Crystal record: Ba2HgSbBi (Cmc21)

The starting structure is a calculated one from the Open Quantum Materials Database.

Method
VASP relaxed the cell in r2SCAN, with PBE PAW potentials (Sb, Ba_sv_GW, Hg, Bi_d), a 520 eV cutoff, Gaussian smearing of 0.02 eV. That geometry also served for the hybrid HSE06 (VASP). A copy was also relaxed with PBEsol (VASP) and the machine-learned potential PET-MAD-S 1.6.

Computing times, on virtual CPUs of a shared Intel Xeon server
Method | k-points | One run
r2SCAN (VASP) | 6×3×6 | not given
PBEsol (VASP) | 6×3×6 | not given
SCAN (VASP) | 6×3×6 | not given
TASK (GPAW) | 6×3×6 | 24 min on 8 CPUs
HSE06 (VASP) | 3×2×3 | not given
PET-MAD-S 1.6 | n/a | under 1 s on 1 CPU
One run is the wall time to compute the 10-atom cell from scratch, at fixed geometry with those k-points, plus any analysis of its bands, orbitals and charges, which differs between methods.

Spin-orbit coupling is left out of the properties listed below, though the crystal holds Bi, Hg and Sb. Optical values are for the mean permittivity over polarisations, from direct transitions, broadened by 0.1 eV or more, and lack excitons, local fields and phonons. They have a k-mesh of their own (8×4×8), which can leave them a few per cent off. For HSE06 they come from the transitions of r2SCAN, all moved by the difference between the direct gaps, which can jump by a few tenths of an eV where that gap changes its k-point or its bands. The onset of absorption is not the band gap. In tests on known crystals, it was typically 23% too low in PBEsol and 8% too low in r2SCAN, but 9% too high with the hybrid HSE06. In tests on known crystals, the index and extinction at 193 nm were typically 0.1 off, and at times 0.6. A method whose gap is too narrow can find absorption in a crystal that is really transparent at that wavelength.

Structure
Orthorhombic, Cmc21 (No. 36), with a = 4.986 Å, b = 18.695 Å, c = 8.399 Å
Sb 4a (0, 0.4343, 0.209)
Ba 4a (0, 0.0268, 0.999), 4a (0, 0.2032, 0.672)
Hg 4a (0, 0.5894, 0.344)
Bi 4a (0, 0.1703, 0.258)

Properties
Band gap (eV): r2SCAN gives 0.08, HSE06 gives 0.26, PBEsol gives 0.00
Formation energy (eV/atom): r2SCAN gives −0.961, PBEsol gives −0.822, PET-MAD-S 1.6 gives −0.963
Volume per atom (Å³): r2SCAN gives 39.15, PBEsol gives 37.23, PET-MAD-S 1.6 gives 39.26
Onset of strong absorption (10 per μm), in eV: r2SCAN gives 1.41, HSE06 gives 1.50
Reflectance at 589 nm (%): r2SCAN gives 45.4, HSE06 gives 43.8, PBEsol gives 47.8
Refractive index at 589 nm: r2SCAN gives 4.07, HSE06 gives 4.21, PBEsol gives 3.94
Extinction coefficient at 193 nm: r2SCAN gives 1.67, HSE06 gives 1.76, PBEsol gives 1.69
Bulk modulus (GPa): PET-MAD-S 1.6 gives 22

The r2SCAN gap is so narrow that the bands may be crossed or inverted.

Stability
At 0 K, PET-MAD-S 1.6 finds no imaginary vibration in a supercell of 40 atoms.